Relaxed structures: NbSe2

Biaxial strain was applied to NbSe2 in the (0001) plane. Positive strain is tensile. The atoms and the rest of the lattice relaxed, so that the only stress is the imposed one.

NbSe2 (P-3m1), -0.5% biaxial strain in the (0001) plane, relaxed in PBE+D3(BJ) (VASP):
{"group": "P-3m1", "cell": {"a": 3.407, "c": 6.121}, "sites": [["Nb", "1a", 0, 0, 0], ["Se", "2d", "1/3", "2/3", 0.2762]]}

NbSe2 (P-3m1), -0.5% biaxial strain in the (0001) plane, relaxed in r2SCAN+rVV10 (VASP):
{"group": "P-3m1", "cell": {"a": 3.472, "c": 6.3}, "sites": [["Nb", "1a", 0, 0, 0], ["Se", "2d", "1/3", "2/3", 0.2628]]}

NbSe2 (P-3m1), -1% biaxial strain in the (0001) plane, relaxed in r2SCAN+rVV10 (VASP):
{"group": "P-3m1", "cell": {"a": 3.455, "c": 6.32}, "sites": [["Nb", "1a", 0, 0, 0], ["Se", "2d", "1/3", "2/3", 0.2632]]}

NbSe2 (P-3m1), -1.5% biaxial strain in the (0001) plane, relaxed in PBE+D3(BJ) (VASP):
{"group": "P-3m1", "cell": {"a": 3.373, "c": 6.151}, "sites": [["Nb", "1a", 0, 0, 0], ["Se", "2d", "1/3", "2/3", 0.2771]]}

NbSe2 (P-3m1), -1.5% biaxial strain in the (0001) plane, relaxed in LDA (Quantum ESPRESSO):
{"group": "P-3m1", "cell": {"a": 3.346, "c": 6.105}, "sites": [["Nb", "1a", 0, 0, 0], ["Se", "2d", "1/3", "2/3", 0.2765]]}

NbSe2 (P-3m1), -1.5% biaxial strain in the (0001) plane, relaxed in r2SCAN+rVV10 (VASP):
{"group": "P-3m1", "cell": {"a": 3.438, "c": 6.341}, "sites": [["Nb", "1a", 0, 0, 0], ["Se", "2d", "1/3", "2/3", 0.2635]]}

NbSe2 (P-3m1), -1.5% biaxial strain in the (0001) plane, relaxed in optB88-vdW (SIESTA):
{"group": "P-3m1", "cell": {"a": 3.463, "c": 6.386}, "sites": [["Nb", "1a", 0, 0, 0], ["Se", "2d", "1/3", "2/3", 0.2659]]}

NbSe2 (P-3m1), -1.5% biaxial strain in the (0001) plane, other dimensions held, relaxed in PBE+D3(BJ) (VASP):
{"group": "P-3m1", "cell": {"a": 3.373, "c": 6.105}, "sites": [["Nb", "1a", 0, 0, 0], ["Se", "2d", "1/3", "2/3", 0.2788]]}

NbSe2 (P-3m1), -1.5% biaxial strain in the (0001) plane, other dimensions held, relaxed in r2SCAN+rVV10 (VASP):
{"group": "P-3m1", "cell": {"a": 3.438, "c": 6.279}, "sites": [["Nb", "1a", 0, 0, 0], ["Se", "2d", "1/3", "2/3", 0.2658]]}
